Relaxed structures: Hf2Se3Te

One point defect at a time was put into Hf2Se3Te: Te-on-Se antisite (site 3 of 3); Li interstitial. The perfect cell has 24 atoms. Its lattice was held, and the atoms relaxed.

A neutral Te-on-Se antisite (site 3 of 3) in Hf2Se3Te (P2/m), 24-atom cell, relaxed in r2SCAN+D3(BJ):
24
Lattice="-6.579 -3.7956 -0.0069 6.579 -3.7956 0.0069 0.0134 3.7956 12.8798" pbc="T T T"
Hf 3.254 -5.691 0.027
Hf -0.041 -3.796 0.046
Hf 6.549 -3.796 0.023
Hf 3.254 -1.901 0.027
Se -4.432 -3.796 1.533
Se 2.155 -3.796 1.549
Te -1.133 -5.7 1.863
Te -1.133 -1.891 1.863
Se -2.15 -3.796 4.836
Se -5.431 -1.891 4.855
Se 1.148 -1.905 4.862
Se -2.163 0 4.868
Hf 0.023 -3.796 6.383
Hf -3.235 -1.926 6.374
Hf 3.344 -1.87 6.381
Hf 0.04 0 6.398
Se -1.057 -1.896 7.928
Se 5.522 -1.9 7.935
Se 2.232 0 7.933
Te 2.248 -3.796 8.203
Te 1.065 -1.886 11.074
Te 1.065 1.886 11.074
Se -2.201 0 11.39
Se 4.369 0 11.385

A neutral Te-on-Se antisite (site 3 of 3) in Hf2Se3Te (P2/m), 24-atom cell, relaxed in rVV10:
24
Lattice="-6.6381 -3.8386 -0.0048 6.6381 -3.8386 0.0048 0.0095 3.8386 12.8813" pbc="T T T"
Hf 3.284 -5.76 0.021
Hf -0.032 -3.839 0.049
Hf 6.602 -3.839 0.017
Hf 3.284 -1.917 0.021
Se -4.461 -3.839 1.565
Se 2.181 -3.839 1.583
Te -1.138 -5.767 1.893
Te -1.138 -1.91 1.893
Se -2.176 -3.839 4.805
Se -5.485 -1.912 4.828
Se 1.153 -1.926 4.833
Se -2.189 0 4.842
Hf 0.023 -3.839 6.388
Hf -3.269 -1.952 6.376
Hf 3.369 -1.887 6.381
Hf 0.032 0 6.406
Se -1.07 -1.917 7.965
Se 5.568 -1.922 7.97
Se 2.25 0 7.971
Te 2.27 -3.839 8.234
Te 1.065 -1.903 11.042
Te 1.065 1.903 11.042
Se 4.407 0 11.343
Se -2.226 0 11.354

A neutral Li interstitial in Hf2Se3Te (P2/m), 24-atom cell, relaxed in r2SCAN+D3(BJ):
25
Lattice="-6.579 -3.7956 -0.0069 6.579 -3.7956 0.0069 0.0134 3.7956 12.8798" pbc="T T T"
Hf -3.235 -1.878 0.046
Hf 0.058 -3.796 0.064
Hf 3.344 -1.917 0.053
Hf 0.019 0 0.055
Se -4.346 -3.796 1.526
Se 2.23 -3.796 1.571
Te -1.06 -5.69 1.878
Te -1.06 -1.901 1.878
Se -5.489 -1.883 4.838
Se 1.09 -1.912 4.845
Se -2.231 0 4.846
Se -2.209 -3.796 4.89
Hf -0.017 0 6.318
Hf 0.001 -3.796 6.405
Hf -3.324 -1.889 6.401
Hf 3.255 -1.906 6.407
Se -1.12 -1.892 7.942
Se 5.459 -1.904 7.949
Se 2.145 0 7.947
Se 2.174 -3.796 7.966
Li -0.267 0 9.575
Te 1.168 -1.919 11.087
Te 1.168 1.919 11.087
Se -2.136 0 11.395
Se 4.453 0 11.389

A neutral Li interstitial in Hf2Se3Te (P2/m), 24-atom cell, relaxed in rVV10:
25
Lattice="-6.6381 -3.8386 -0.0048 6.6381 -3.8386 0.0048 0.0095 3.8386 12.8813" pbc="T T T"
Hf 0.061 -3.839 0.063
Hf -3.267 -1.9 0.056
Hf 3.371 -1.939 0.061
Hf 0.012 0 0.059
Se -4.386 -3.839 1.569
Se 2.245 -3.839 1.612
Te -1.07 -5.754 1.918
Te -1.07 -1.924 1.918
Se -5.535 -1.905 4.801
Se 1.104 -1.933 4.806
Se -2.252 0 4.815
Se -2.231 -3.839 4.858
Hf -0.012 0 6.31
Hf 0.006 -3.839 6.4
Hf -3.352 -1.912 6.401
Hf 3.286 -1.927 6.406
Se 2.198 -3.839 7.995
Se -1.13 -1.92 7.971
Se 5.508 -1.918 7.976
Se 2.171 0 7.975
Li -0.307 0 9.561
Te 1.18 -1.944 11.056
Te 1.18 1.944 11.056
Se -2.168 0 11.374
Se 4.489 0 11.358
